Crystal record: K2PdSe2 (Cmc21)

K2PdSe2 was derived from Na2PdSe2 (Cmc21) by replacing Na by K.

Our DFT code relaxed the cell in PBEsol, with our DFT code's soft PAW datasets, plane waves to 420 eV, Gaussian smearing of 0.02 eV. That geometry also served for the hybrid HSE06 (VASP). A copy was also relaxed with the machine-learned potential PET-OMat-S and r2SCAN (VASP).

Computing times, on virtual CPUs of a shared AMD EPYC server
Method | k-points | One run
PBEsol (our DFT code) | 8×8×3 | 1.8 min on 1 CPU
r2SCAN (VASP) | 8×8×3 | not given
OFR2 (VASP) | 8×8×3 | not given
HISS (our DFT code) | 4×4×1 | 96 s on 1 CPU
HSE06 (VASP) | 4×4×1 | not given
PET-OMat-S | n/a | under 1 s on 1 CPU
One run is the wall time to compute the 10-atom cell from scratch, at fixed geometry with those k-points, plus any analysis of its bands, orbitals and charges, which differs between methods.

data_K2PdSe2
_symmetry_space_group_name_H-M 'Cmc21'
_symmetry_Int_Tables_number 36
_cell_length_a 3.767
_cell_length_b 11.867
_cell_length_c 12.192
_cell_angle_alpha 90
_cell_angle_beta 90
_cell_angle_gamma 90
loop_
_atom_site_label
_atom_site_fract_x
_atom_site_fract_y
_atom_site_fract_z
K1 0 0.0731 0.9941
K2 0 0.6734 0.2806
Se1 0 0.0527 0.7303
Se2 0 0.2055 0.5133
Pd1 0 0.3705 0.1219

At 0 K, PBEsol finds no imaginary vibration at the zone centre.

Property | Method and value
Band gap (eV) | PBEsol gives 0.97, HSE06 gives 2.05, r2SCAN gives 1.18
Formation energy (eV/atom) | PBEsol gives −0.881, PET-OMat-S gives −0.901, r2SCAN gives −1.042
Volume per atom (Å³) | PBEsol gives 27.25, PET-OMat-S gives 28.80, r2SCAN gives 27.96
Mean static permittivity | PBEsol gives 10.2
Bulk modulus (GPa) | PBEsol gives 30, PET-OMat-S gives 27
Harmonic-mean electron mass (m_e) | PBEsol gives 0.603, r2SCAN gives 0.665
Long-wavelength refractive index | PBEsol gives 2.54

In PBEsol the gap is indirect; the valence edge is mainly Se p and Pd d; the conduction edge is mainly Se p and Pd d. Local-orbital PBEsol in the program CP2K has no result, as it failed a test of convergence.